Trigonal CaMgS2O8 from first principles

CaMgS2O8 was derived from BaMgS2O8 (R-3) by replacing Ba by Ca.

r2SCAN: meta-GGA DFT (our DFT code), gave the structure
G0W0@HSE06: many-body GW (VASP), at the r2SCAN geometry
PBEsol: plane-wave DFT (our DFT code), relaxed for itself

Computing times, on virtual CPUs of a shared AMD EPYC server
Method | k-points | One run
r2SCAN (our DFT code) | 7×7×7 | 58 s on 1 CPU
PBEsol (our DFT code) | 7×7×7 | 30 s on 1 CPU
r2SCAN+D3(BJ) (our DFT code) | 7×7×7 | 29 s on 1 CPU
TASK (VASP) | 7×7×7 | not given
HSE06 (our DFT code) | 4×4×4 | 48 s on 1 CPU
PBE0+SOC (our DFT code) | 4×4×4 | 3.7 min on 4 CPUs
G0W0@HSE06 (VASP) | 3×3×3 | not given
evGW0@r2SCAN (VASP) | 3×3×3 | not given
G0W0+BSE (VASP) | 4×4×4 | not given
One run is the wall time to compute the 12-atom cell from scratch, at fixed geometry with those k-points, plus any analysis of its bands, orbitals and charges, which differs between methods. The time of a method with +BSE in its name includes its semilocal bands and screening, but not the run whose gap it borrows.

The G0W0@HSE06 gap is rough, as its basis and k-mesh aren't fully converged. The formation energy's elemental references include the S8 molecule.

Property | Method and value
Band gap (eV) | r2SCAN gives 6.89, G0W0@HSE06 gives 9.74, PBEsol gives 6.12
Formation energy (eV/atom) | r2SCAN gives −2.202, PBEsol gives −2.112
Volume per atom (Å³) | r2SCAN gives 11.11, PBEsol gives 11.09
Bulk modulus (GPa) | PBEsol gives 66
Harmonic-mean electron mass (m_e) | r2SCAN gives 1.729
Long-wavelength refractive index | PBEsol gives 1.69

In r2SCAN the gap is nearly direct; the valence edge is mainly O p. The self-consistent evGW0@r2SCAN in the program VASP gives a band gap of 9.77 eV. Excitons were added by the Bethe-Salpeter equation (G0W0+BSE, in VASP), on PBEsol bands moved rigidly to the gap of G0W0@HSE06. In tests, such excitons' binding energies lay up to 35% above those of published calculations. The ions are held still. In a polar crystal their screening weakens the real binding, at times severalfold if it is well under 1 eV. The equation's k-mesh and limited bands can put its refractive index 5% off, or 10% near the absorption edge. Too narrow a borrowed gap puts the excitons too low by as much, and an index too high. In G0W0+BSE, the lowest direct exciton's binding energy is 1.40 eV, the lowest bright exciton's energy is 8.41 eV and the mean refractive index at 589 nm is 1.67. The binding energy counts from the smallest direct gap, and that exciton is dark or weak.

At 0 K, PBEsol finds it unstable, with imaginary vibration at the zone centre (down to 30i cm⁻¹), though PBEsol in the program VASP finds no imaginary vibration at the zone centre.

The crystal is trigonal (R-3). Its primitive cell in extended XYZ format, in Å:
12
Lattice="-4.7198 0 0 2.3599 -4.0875 0 2.3599 1.3625 6.9087" pbc="T T T"
O 0 -2.725 0.259
O 0 0 6.65
O 1.406 -2.719 2.194
O -1.406 -0.006 4.715
O -3.057 0.142 2.194
O 3.057 -2.867 4.715
O -0.708 -1.511 2.194
O 0.708 -1.214 4.715
Mg 2.36 -1.362 3.454
S 0 -2.725 1.741
S 0 0 5.168
Ca 0 0 0